Relaxed structures: Co2HfSi2

In Co2HfSi2, one Si atom in 10 was replaced by Fe, Cu or Au. All runs used one cell of 25 atoms, in which the atoms and the lattice relaxed.

Fe substituting for Si in Co2HfSi2 (I4/mmm), 1 in 10, relaxed in r2SCAN:
{"group": "I4", "cell": {"a": 8.27, "c": 9.555}, "sites": [["Co", "4b", 0, 0.5, 0.4504], ["Co", "8c", 0.0987, 0.8033, 0.451], ["Co", "8c", 0.0996, 0.7992, 0.9508], ["Fe", "2a", 0, 0, 0.5956], ["Hf", "2a", 0, 0, 0.199], ["Hf", "8c", 0.0972, 0.291, 0.6953], ["Si", "2a", 0, 0, 0.8201], ["Si", "8c", 0.0991, 0.2997, 0.3223], ["Si", "8c", 0.1, 0.2995, 0.0768]]}

Fe substituting for Si in Co2HfSi2 (I4/mmm), 1 in 10, relaxed in PBEsol:
{"group": "I4", "cell": {"a": 8.24, "c": 9.547}, "sites": [["Co", "4b", 0, 0.5, 0.4499], ["Co", "8c", 0.0984, 0.8042, 0.4517], ["Co", "8c", 0.0998, 0.799, 0.9507], ["Fe", "2a", 0, 0, 0.5959], ["Hf", "2a", 0, 0, 0.1977], ["Hf", "8c", 0.0972, 0.2914, 0.6954], ["Si", "2a", 0, 0, 0.8206], ["Si", "8c", 0.0988, 0.2995, 0.3216], ["Si", "8c", 0.1, 0.2998, 0.0771]]}

Fe substituting for Si in Co2HfSi2 (I4/mmm), 1 in 10, relaxed in r2SCAN+rVV10:
{"group": "I4", "cell": {"a": 8.25, "c": 9.535}, "sites": [["Co", "4b", 0, 0.5, 0.4504], ["Co", "8c", 0.0987, 0.8034, 0.4511], ["Co", "8c", 0.0997, 0.7992, 0.9507], ["Fe", "2a", 0, 0, 0.5954], ["Hf", "2a", 0, 0, 0.1988], ["Hf", "8c", 0.0973, 0.2913, 0.6954], ["Si", "2a", 0, 0, 0.8201], ["Si", "8c", 0.099, 0.2997, 0.3221], ["Si", "8c", 0.1, 0.2995, 0.0769]]}

Cu substituting for Si in Co2HfSi2 (I4/mmm), 1 in 10, relaxed in r2SCAN:
{"group": "I4", "cell": {"a": 8.3, "c": 9.513}, "sites": [["Co", "4b", 0, 0.5, 0.4494], ["Co", "8c", 0.0983, 0.799, 0.9512], ["Co", "8c", 0.0996, 0.8004, 0.4458], ["Cu", "2a", 0, 0, 0.5977], ["Hf", "2a", 0, 0, 0.199], ["Hf", "8c", 0.1001, 0.3013, 0.6994], ["Si", "2a", 0, 0, 0.8252], ["Si", "8c", 0.1008, 0.3, 0.322], ["Si", "8c", 0.1033, 0.3011, 0.0764]]}

Cu substituting for Si in Co2HfSi2 (I4/mmm), 1 in 10, relaxed in PBEsol:
{"group": "I4", "cell": {"a": 8.268, "c": 9.51}, "sites": [["Co", "4b", 0, 0.5, 0.4491], ["Co", "8c", 0.0984, 0.7986, 0.9516], ["Co", "8c", 0.099, 0.8016, 0.446], ["Cu", "2a", 0, 0, 0.599], ["Hf", "2a", 0, 0, 0.1979], ["Hf", "8c", 0.1, 0.3012, 0.6995], ["Si", "2a", 0, 0, 0.8258], ["Si", "8c", 0.1009, 0.3001, 0.3212], ["Si", "8c", 0.1037, 0.3015, 0.0766]]}

Cu substituting for Si in Co2HfSi2 (I4/mmm), 1 in 10, relaxed in r2SCAN+rVV10:
{"group": "I4", "cell": {"a": 8.279, "c": 9.493}, "sites": [["Co", "4b", 0, 0.5, 0.4494], ["Co", "8c", 0.0983, 0.799, 0.9512], ["Co", "8c", 0.0995, 0.8006, 0.446], ["Cu", "2a", 0, 0, 0.5978], ["Hf", "2a", 0, 0, 0.1989], ["Hf", "8c", 0.1, 0.3012, 0.6993], ["Si", "2a", 0, 0, 0.825], ["Si", "8c", 0.1007, 0.3, 0.3218], ["Si", "8c", 0.1033, 0.3011, 0.0765]]}

Au substituting for Si in Co2HfSi2 (I4/mmm), 1 in 10, relaxed in r2SCAN:
{"group": "I4", "cell": {"a": 8.335, "c": 9.65}, "sites": [["Au", "2a", 0, 0, 0.6043], ["Co", "4b", 0, 0.5, 0.4487], ["Co", "8c", 0.0987, 0.7967, 0.9557], ["Co", "8c", 0.1002, 0.797, 0.4361], ["Hf", "2a", 0, 0, 0.1953], ["Hf", "8c", 0.1021, 0.3084, 0.7034], ["Si", "2a", 0, 0, 0.8398], ["Si", "8c", 0.1039, 0.3029, 0.3196], ["Si", "8c", 0.1059, 0.3036, 0.0759]]}

Au substituting for Si in Co2HfSi2 (I4/mmm), 1 in 10, relaxed in PBEsol:
{"group": "I4", "cell": {"a": 8.304, "c": 9.641}, "sites": [["Au", "2a", 0, 0, 0.605], ["Co", "4b", 0, 0.5, 0.4485], ["Co", "8c", 0.0988, 0.7962, 0.9562], ["Co", "8c", 0.0996, 0.7981, 0.4363], ["Hf", "2a", 0, 0, 0.1947], ["Hf", "8c", 0.1019, 0.3078, 0.7032], ["Si", "2a", 0, 0, 0.8404], ["Si", "8c", 0.104, 0.3031, 0.3189], ["Si", "8c", 0.1063, 0.3041, 0.0762]]}

Au substituting for Si in Co2HfSi2 (I4/mmm), 1 in 10, relaxed in r2SCAN+rVV10:
{"group": "I4", "cell": {"a": 8.313, "c": 9.63}, "sites": [["Au", "2a", 0, 0, 0.6043], ["Co", "4b", 0, 0.5, 0.4487], ["Co", "8c", 0.0987, 0.7966, 0.9557], ["Co", "8c", 0.1001, 0.7972, 0.4363], ["Hf", "2a", 0, 0, 0.1952], ["Hf", "8c", 0.102, 0.3081, 0.7033], ["Si", "2a", 0, 0, 0.8397], ["Si", "8c", 0.1038, 0.3029, 0.3195], ["Si", "8c", 0.106, 0.3037, 0.076]]}
